Relaxed structures: GeBiSbSe4

Hydrostatic pressure was applied to GeBiSbSe4. The atoms and the lattice relaxed at each pressure.

GeBiSbSe4 (I-4m2), unstable to distortion according to a learned potential, relaxed in LDA (SIESTA):
{"group": "I-4m2", "cell": {"a": 5.744, "c": 11.198}, "sites": [["Bi", "2d", 0, 0.5, 0.75], ["Ge", "2a", 0, 0, 0], ["Sb", "2b", 0, 0, 0.5], ["Se", "4e", 0, 0, 0.2463], ["Se", "4f", 0, 0.5, 0.011]]}

GeBiSbSe4 (I-4m2), at 2 GPa, relaxed in PBEsol (VASP):
{"group": "I-4m2", "cell": {"a": 5.656, "c": 11.03}, "sites": [["Bi", "2d", 0, 0.5, 0.75], ["Ge", "2a", 0, 0, 0], ["Sb", "2b", 0, 0, 0.5], ["Se", "4e", 0, 0, 0.2457], ["Se", "4f", 0, 0.5, 0.0133]]}

GeBiSbSe4 (I-4m2), at 2 GPa, relaxed in LDA (SIESTA):
{"group": "I-4m2", "cell": {"a": 5.687, "c": 11.057}, "sites": [["Bi", "2d", 0, 0.5, 0.75], ["Ge", "2a", 0, 0, 0], ["Sb", "2b", 0, 0, 0.5], ["Se", "4e", 0, 0, 0.2454], ["Se", "4f", 0, 0.5, 0.014]]}

GeBiSbSe4 (I-4m2), at 4 GPa, relaxed in PBEsol (VASP):
{"group": "I-4m2", "cell": {"a": 5.607, "c": 10.906}, "sites": [["Bi", "2d", 0, 0.5, 0.75], ["Ge", "2a", 0, 0, 0], ["Sb", "2b", 0, 0, 0.5], ["Se", "4e", 0, 0, 0.245], ["Se", "4f", 0, 0.5, 0.0159]]}

GeBiSbSe4 (I-4m2), at 4 GPa, relaxed in LDA (SIESTA):
{"group": "I-4m2", "cell": {"a": 5.637, "c": 10.936}, "sites": [["Bi", "2d", 0, 0.5, 0.75], ["Ge", "2a", 0, 0, 0], ["Sb", "2b", 0, 0, 0.5], ["Se", "4e", 0, 0, 0.2449], ["Se", "4f", 0, 0.5, 0.0167]]}

GeBiSbSe4 (I-4m2), at 8 GPa, relaxed in PBEsol (VASP):
{"group": "I-4m2", "cell": {"a": 5.523, "c": 10.704}, "sites": [["Bi", "2d", 0, 0.5, 0.75], ["Ge", "2a", 0, 0, 0], ["Sb", "2b", 0, 0, 0.5], ["Se", "4e", 0, 0, 0.2441], ["Se", "4f", 0, 0.5, 0.0203]]}

GeBiSbSe4 (I-4m2), at 8 GPa, relaxed in LDA (SIESTA):
{"group": "I-4m2", "cell": {"a": 5.552, "c": 10.737}, "sites": [["Bi", "2d", 0, 0.5, 0.75], ["Ge", "2a", 0, 0, 0], ["Sb", "2b", 0, 0, 0.5], ["Se", "4e", 0, 0, 0.244], ["Se", "4f", 0, 0.5, 0.0212]]}
